Relaxed structures: Sr3Pt

In Sr3Pt, one Sr atom in 18 was replaced by K, Y or La. All runs used one cell of 24 atoms, in which the atoms and the lattice relaxed.

K substituting for Sr in Sr3Pt (P312), 1 in 18, relaxed in r2SCAN:
24
Lattice="3.712 -6.4068 -7.0746 -7.4246 0.0599 -7.1291 3.7071 6.5181 -7.1781" pbc="T T T"
Sr -1.298 2.392 -17.852
Sr -1.314 -2.109 -17.796
K 2.431 0.129 -17.819
Sr -2.426 -4.078 -14.264
Sr -2.547 0.11 -14.256
Sr 4.878 0.088 -14.253
Sr 1.279 2.368 -14.279
Sr -2.434 4.322 -14.291
Sr 1.311 -2.107 -14.225
Pt 0.012 -4.121 -12.505
Pt -3.691 2.248 -12.471
Pt 3.705 2.249 -12.499
Sr 2.393 -4.144 -10.669
Sr -1.278 -2.117 -10.684
Sr -4.859 0.083 -10.684
Sr 2.571 0.097 -10.693
Sr -1.267 2.298 -10.69
Sr 2.42 4.315 -10.712
Pt -3.705 -2.075 -8.891
Pt 3.685 -2.075 -8.902
Pt 0.057 4.282 -8.873
Sr 1.273 -2.178 -7.095
Sr -2.562 0.089 -7.131
Sr 1.296 2.245 -7.123

K substituting for Sr in Sr3Pt (P312), 1 in 18, relaxed in PBEsol:
24
Lattice="3.6505 -6.3068 -6.9637 -7.3022 0.0539 -7.0132 3.6463 6.4076 -7.0571" pbc="T T T"
Sr -1.266 2.327 -17.558
Sr -1.283 -2.072 -17.51
K 2.378 0.116 -17.528
Sr -2.406 4.254 -14.056
Sr -2.395 -4.036 -14.033
Sr 1.282 -2.062 -13.999
Sr -2.49 0.095 -14.023
Sr 4.813 0.076 -14.02
Sr 1.248 2.31 -14.044
Pt 0.013 -4.058 -12.305
Pt -3.63 2.199 -12.266
Pt 3.645 2.202 -12.293
Sr 2.361 -4.096 -10.498
Sr -1.252 -2.074 -10.513
Sr -4.797 0.074 -10.511
Sr 2.511 0.088 -10.518
Sr -1.238 2.24 -10.514
Sr 2.391 4.251 -10.536
Pt 3.624 -2.047 -8.759
Pt -3.647 -2.043 -8.747
Pt 0.062 4.205 -8.727
Sr 1.243 -2.137 -6.982
Sr -2.505 0.087 -7.016
Sr 1.265 2.186 -7.003

K substituting for Sr in Sr3Pt (P312), 1 in 18, relaxed in HSE06:
24
Lattice="3.7266 -6.436 -7.1015 -7.4537 0.0588 -7.155 3.7219 6.5455 -7.2031" pbc="T T T"
Sr -1.321 -2.127 -17.862
K 2.437 0.128 -17.883
Sr -1.304 2.404 -17.915
Sr -2.435 -4.093 -14.316
Sr 1.319 -2.121 -14.28
Sr -2.561 0.106 -14.309
Sr 4.895 0.085 -14.305
Sr 1.285 2.383 -14.329
Sr -2.444 4.335 -14.34
Pt 0.015 -4.132 -12.556
Pt -3.705 2.252 -12.516
Pt 3.721 2.256 -12.544
Sr 2.43 4.328 -10.751
Sr 2.401 -4.16 -10.709
Sr -1.286 -2.129 -10.721
Sr -4.875 0.08 -10.723
Sr 2.583 0.094 -10.733
Sr -1.272 2.309 -10.73
Pt -3.722 -2.083 -8.922
Pt 3.699 -2.085 -8.936
Pt 0.065 4.293 -8.901
Sr -2.577 0.089 -7.155
Sr 1.28 -2.194 -7.122
Sr 1.302 2.252 -7.147

Y substituting for Sr in Sr3Pt (P312), 1 in 18, relaxed in r2SCAN:
24
Lattice="3.7156 -6.4627 -7.1318 -7.4212 -0.0802 -7.0543 3.7124 6.2968 -6.9839" pbc="T T T"
Sr -1.209 -2.345 -17.666
Y 2.669 -0.199 -17.642
Sr -1.24 1.959 -17.598
Sr 1.231 -2.383 -14.165
Sr 4.833 -0.113 -14.151
Sr -2.441 -4.405 -14.093
Sr -2.582 -0.147 -14.103
Sr 1.306 1.943 -14.14
Sr -2.421 4.075 -14.037
Pt -0.017 -4.545 -12.296
Pt -3.745 2.007 -12.341
Pt 3.723 2 -12.324
Sr 2.465 -4.334 -10.598
Sr -1.266 -2.386 -10.581
Sr -4.872 -0.109 -10.574
Sr 2.547 -0.134 -10.584
Sr -1.282 2.115 -10.6
Sr 2.43 4.081 -10.57
Pt -0.076 4.291 -8.876
Pt -3.715 -2.248 -8.836
Pt 3.757 -2.246 -8.834
Sr 1.299 -2.241 -7.094
Sr 1.254 2.182 -7.057
Sr -2.555 -0.139 -7.037

Y substituting for Sr in Sr3Pt (P312), 1 in 18, relaxed in PBEsol:
24
Lattice="3.6513 -6.349 -7.0096 -7.2944 -0.0696 -6.9426 3.649 6.2059 -6.8817" pbc="T T T"
Sr -1.18 -2.271 -17.383
Y 2.598 -0.17 -17.361
Sr -1.212 1.939 -17.325
Sr -2.407 -4.324 -13.867
Sr 1.201 -2.317 -13.933
Sr -2.518 -0.123 -13.881
Sr 4.768 -0.091 -13.926
Sr 1.281 1.919 -13.922
Sr -2.385 4.042 -13.814
Pt -0.017 -4.448 -12.101
Pt -3.683 1.989 -12.148
Pt 3.659 1.988 -12.13
Sr 2.427 -4.261 -10.424
Sr -1.237 -2.318 -10.41
Sr -4.807 -0.095 -10.407
Sr 2.49 -0.115 -10.418
Sr -1.254 2.078 -10.435
Sr 2.392 4.044 -10.404
Pt -3.653 -2.2 -8.693
Pt 3.694 -2.196 -8.693
Pt -0.077 4.226 -8.734
Sr 1.27 -2.181 -6.976
Sr -2.495 -0.128 -6.923
Sr 1.224 2.142 -6.95

Y substituting for Sr in Sr3Pt (P312), 1 in 18, relaxed in HSE06:
24
Lattice="3.7312 -6.4915 -7.1543 -7.4526 -0.0818 -7.0756 3.728 6.3225 -7.0037" pbc="T T T"
Sr -1.217 -2.362 -17.721
Y 2.692 -0.201 -17.694
Sr -1.248 1.967 -17.649
Sr 1.239 -2.397 -14.207
Sr 4.85 -0.115 -14.194
Sr 1.311 1.951 -14.179
Sr -2.448 -4.425 -14.136
Sr -2.596 -0.149 -14.146
Sr -2.433 4.087 -14.083
Pt -3.761 2.014 -12.379
Pt 3.739 2.007 -12.36
Pt -0.02 -4.573 -12.328
Sr 2.474 -4.353 -10.629
Sr -1.273 -2.404 -10.612
Sr -4.889 -0.112 -10.606
Sr 2.56 -0.135 -10.614
Sr -1.291 2.127 -10.631
Sr 2.441 4.096 -10.601
Pt -3.732 -2.26 -8.863
Pt 3.773 -2.258 -8.861
Pt -0.078 4.314 -8.908
Sr 1.305 -2.255 -7.117
Sr -2.57 -0.142 -7.058
Sr 1.262 2.191 -7.08

La substituting for Sr in Sr3Pt (P312), 1 in 18, relaxed in r2SCAN:
24
Lattice="3.7236 -6.4791 -7.1475 -7.4408 -0.0712 -7.0801 3.7245 6.3385 -7.0202" pbc="T T T"
Sr -1.232 -2.36 -17.724
La 2.641 -0.178 -17.703
Sr -1.257 2.018 -17.672
Sr -2.454 -4.382 -14.167
Sr 1.239 -2.381 -14.177
Sr -2.58 -0.127 -14.165
Sr 4.863 -0.106 -14.16
Sr 1.298 2.017 -14.16
Sr -2.427 4.091 -14.123
Pt -3.739 2.029 -12.391
Pt 3.735 2.03 -12.372
Pt -0.026 -4.531 -12.338
Sr 2.48 -4.317 -10.63
Sr -1.275 -2.341 -10.62
Sr -4.879 -0.098 -10.629
Sr 2.561 -0.105 -10.617
Sr -1.285 2.111 -10.633
Sr 2.453 4.105 -10.614
Pt -3.721 -2.237 -8.875
Pt 3.757 -2.229 -8.867
Pt -0.068 4.304 -8.897
Sr 1.292 -2.254 -7.132
Sr -2.553 -0.112 -7.093
Sr 1.274 2.195 -7.086

La substituting for Sr in Sr3Pt (P312), 1 in 18, relaxed in PBEsol:
24
Lattice="3.6592 -6.3626 -7.0248 -7.312 -0.0603 -6.9671 3.6593 6.2424 -6.9162" pbc="T T T"
Sr -1.201 -2.283 -17.438
La 2.567 -0.15 -17.421
Sr -1.225 1.993 -17.394
Sr -2.421 -4.303 -13.937
Sr 1.208 -2.311 -13.947
Sr -2.517 -0.105 -13.938
Sr 4.798 -0.086 -13.938
Sr 1.275 1.984 -13.945
Sr -2.388 4.053 -13.893
Pt -3.677 2.009 -12.195
Pt 3.672 2.013 -12.177
Pt -0.029 -4.435 -12.139
Sr 2.441 -4.245 -10.457
Sr -1.244 -2.272 -10.45
Sr -4.813 -0.085 -10.458
Sr 2.504 -0.09 -10.451
Sr -1.258 2.072 -10.463
Sr 2.414 4.063 -10.448
Pt -0.073 4.241 -8.758
Pt -3.655 -2.188 -8.73
Pt 3.693 -2.179 -8.724
Sr 1.266 -2.191 -7.009
Sr -2.494 -0.101 -6.973
Sr 1.244 2.155 -6.975

La substituting for Sr in Sr3Pt (P312), 1 in 18, relaxed in HSE06:
24
Lattice="3.7377 -6.5078 -7.1691 -7.4693 -0.0724 -7.1007 3.7387 6.3646 -7.0397" pbc="T T T"
Sr -1.238 -2.371 -17.779
La 2.649 -0.181 -17.756
Sr -1.262 2.025 -17.722
Sr -2.458 -4.401 -14.205
Sr 1.249 -2.395 -14.222
Sr -2.595 -0.128 -14.206
Sr 4.874 -0.105 -14.207
Sr 1.304 2.021 -14.206
Sr -2.436 4.105 -14.16
Pt -0.022 -4.55 -12.377
Pt -3.754 2.037 -12.425
Pt 3.748 2.037 -12.407
Sr 2.485 -4.337 -10.66
Sr -4.894 -0.099 -10.66
Sr -1.29 2.125 -10.662
Sr -1.28 -2.361 -10.65
Sr 2.572 -0.108 -10.647
Sr 2.46 4.121 -10.645
Pt -3.738 -2.248 -8.901
Pt 3.773 -2.241 -8.892
Pt -0.064 4.32 -8.923
Sr 1.299 -2.266 -7.153
Sr -2.57 -0.118 -7.109
Sr 1.282 2.205 -7.105
